Relaxed structures: Ca2Mg2Cu

Films of Ca2Mg2Cu with (11-20) faces were cut to different thicknesses. Each has the bulk's composition, and bare surfaces. Indices refer to the conventional cell of the ordered crystal (R-3m). The in-plane lattice was held at the bulk's, and all atoms relaxed.

Ca2Mg2Cu (R-3m), relaxed in PBEsol:
{"group": "R-3m", "cell": {"a": 5.213, "c": 15.983}, "sites": [["Ca", "6c", 0, 0, 0.387], ["Cu", "3a", 0, 0, 0], ["Mg", "6c", 0, 0, 0.1645]]}

The (11-20) surface of Ca2Mg2Cu (R-3m), 5.2 Å film, relaxed in r2SCAN:
10
Lattice="8.114 0.0009 0 -1.2888 6.0402 0 0 0 15.6065" pbc="T T F"
Ca 0.831 1.731 6.283
Ca 5.994 4.31 6.283
Mg 5.113 1.04 6.587
Mg 1.712 5.001 6.587
Cu 3.413 3.021 7.177
Cu 0 0 8.43
Mg 6.413 1.982 9.019
Mg 0.412 4.06 9.019
Ca 2.582 1.289 9.323
Ca 4.243 4.752 9.323

The (11-20) surface of Ca2Mg2Cu (R-3m), 5.2 Å film, relaxed in PBEsol:
10
Lattice="8.0385 0 0 -1.2775 5.9843 0 0 0 15.6065" pbc="T T F"
Ca 0.811 1.722 6.301
Ca 5.95 4.262 6.301
Mg 5.091 1.018 6.577
Mg 1.67 4.966 6.577
Cu 3.381 2.992 7.185
Cu 0 0 8.421
Mg 6.328 1.974 9.03
Mg 0.433 4.01 9.03
Ca 2.569 1.27 9.306
Ca 4.192 4.714 9.306

The (11-20) surface of Ca2Mg2Cu (R-3m), 7.8 Å film, relaxed in r2SCAN:
15
Lattice="8.114 0.0009 0 -1.2888 6.0402 0 0 0 18.213" pbc="T T F"
Mg 5.165 1.065 6.47
Ca 0.695 1.683 6.452
Ca 6.13 4.358 6.452
Mg 1.66 4.977 6.47
Cu 3.413 3.021 6.809
Cu 0 0 9.106
Ca 2.862 1.342 9.106
Mg 6.355 2.003 9.106
Mg 0.47 4.039 9.106
Ca 3.963 4.699 9.106
Cu 3.413 3.021 11.404
Mg 5.165 1.065 11.743
Mg 1.66 4.977 11.743
Ca 0.695 1.683 11.761
Ca 6.13 4.358 11.761

The (11-20) surface of Ca2Mg2Cu (R-3m), 7.8 Å film, relaxed in PBEsol:
15
Lattice="8.0385 0 0 -1.2775 5.9843 0 0 0 18.213" pbc="T T F"
Mg 5.133 1.048 6.472
Ca 0.681 1.669 6.484
Ca 6.08 4.316 6.484
Mg 1.628 4.936 6.472
Cu 3.381 2.992 6.848
Cu 0 0 9.106
Ca 2.837 1.315 9.106
Mg 6.27 2.004 9.106
Mg 0.491 3.98 9.106
Ca 3.924 4.669 9.106
Cu 3.381 2.992 11.365
Mg 5.133 1.048 11.741
Ca 0.681 1.669 11.729
Ca 6.08 4.316 11.729
Mg 1.628 4.936 11.741

The (11-20) surface of Ca2Mg2Cu (R-3m), 10.4 Å film, relaxed in r2SCAN:
20
Lattice="8.114 0.0009 0 -1.2888 6.0402 0 0 0 20.8194" pbc="T T F"
Mg 5.119 1.064 6.449
Ca 0.758 1.686 6.415
Ca 6.068 4.355 6.415
Mg 1.706 4.977 6.449
Cu 3.413 3.021 6.912
Cu 0 0 8.938
Mg 6.346 1.981 9.026
Mg 0.479 4.06 9.026
Ca 2.877 1.353 9.192
Ca 3.949 4.688 9.192
Ca 0.536 1.668 11.627
Ca 6.289 4.373 11.627
Mg 5.181 1.041 11.794
Mg 1.645 5.001 11.794
Cu 3.413 3.021 11.882
Cu 0 0 13.908
Ca 2.655 1.334 14.405
Mg 6.408 1.957 14.37
Mg 0.417 4.084 14.37
Ca 4.17 4.707 14.405

The (11-20) surface of Ca2Mg2Cu (R-3m), 10.4 Å film, relaxed in PBEsol:
20
Lattice="8.0385 0 0 -1.2775 5.9843 0 0 0 20.8194" pbc="T T F"
Mg 5.09 1.044 6.47
Ca 0.74 1.671 6.463
Ca 6.021 4.313 6.463
Mg 1.671 4.94 6.47
Cu 3.381 2.992 6.954
Cu 0 0 8.952
Mg 6.269 1.98 9.042
Mg 0.492 4.004 9.042
Ca 2.851 1.334 9.204
Ca 3.91 4.651 9.204
Ca 0.529 1.659 11.615
Ca 6.232 4.326 11.615
Mg 5.15 1.012 11.777
Mg 1.611 4.973 11.777
Cu 3.381 2.992 11.867
Cu 0 0 13.865
Mg 6.329 1.948 14.349
Mg 0.432 4.037 14.349
Ca 2.641 1.321 14.356
Ca 4.12 4.663 14.356
